Crystal record: GaCdBi2 (Fm-3m)

This crystal was built from GaSnBi2 (Fm-3m) by replacing Sn by Cd.

Method
Our DFT code relaxed the cell in r2SCAN, with our DFT code's soft PAW datasets, plane waves to 500 eV, Gaussian smearing of 0.1 eV. A copy was also relaxed with the hybrid HSE06 (our DFT code), PBEsol (our DFT code) and the hybrid HSE12s+SOC (our DFT code).

Computing times, on virtual CPUs of a shared AMD EPYC server
Method | k-points | One run
r2SCAN (our DFT code) | 9×9×9 | 28 s on 1 CPU
r2SCAN (GPAW) | 9×9×9 | not given
PBEsol (our DFT code) | 9×9×9 | 21 s on 1 CPU
rMS-RPBEl (VASP) | 9×9×9 | not given
LAK (VASP) | 9×9×9 | not given
HSE06 (our DFT code) | 7×7×7 | 37 s on 4 CPUs
HSE12s+SOC (our DFT code) | 7×7×7 | 85 s on 12 CPUs
One run is the wall time to compute the 4-atom cell from scratch, at fixed geometry with those k-points, plus any analysis of its bands, orbitals and charges, which differs between methods.

A machine-learned potential finds that this structure, once disturbed, distorts and gains at least 17 meV per atom. The Fermi velocity is from interpolated bands, which at times puts it 10 to 20% too low. HSE06 tends to make a metal's bands too wide and its moments too large, so a GGA is often nearer to measurement. HSE12s+SOC tends to make a metal's bands too wide and its moments too large, so a GGA is often nearer to measurement. HSE12s is a refit of the screened hybrid HSE06, with more exact exchange of half the range. The density of states is a broadened average over interpolated bands, and can be 20% or more from the value at the Fermi level itself.

Structure
Cubic, Fm-3m (No. 225), with a = 7.516 Å
Ga 4a (0, 0, 0)
Cd 4b (0, 0, 1/2)
Bi 8c (1/4, 1/4, 1/4)

Properties
Property | r2SCAN | HSE06 | PBEsol | HSE12s+SOC
Formation energy (eV/atom) | 0.222 | 0.143 | 0.113 | n/a
Volume per atom (Å³) | 26.53 | 26.55 | 25.57 | 27.24
Density of states at E_F (states/eV per atom) | 0.48 | 0.41 | 0.47 | 0.40
Highest phonon at Γ (cm⁻¹) | n/a | n/a | 91 | 74
Mean Fermi velocity (10⁵ m/s) | 9.9 | 10.7 | 9.9 | 8.2

It has no band gap in r2SCAN. It has none in HSE06 or HSE12s+SOC either. LAK in the program VASP disagrees on the volume per atom, giving 29.85 Å³.

Stability
At 0 K, AM05 in the program VASP finds no imaginary vibration at the zone centre, though HSE06 finds it unstable against strain. In r2SCAN it is unstable against its elements.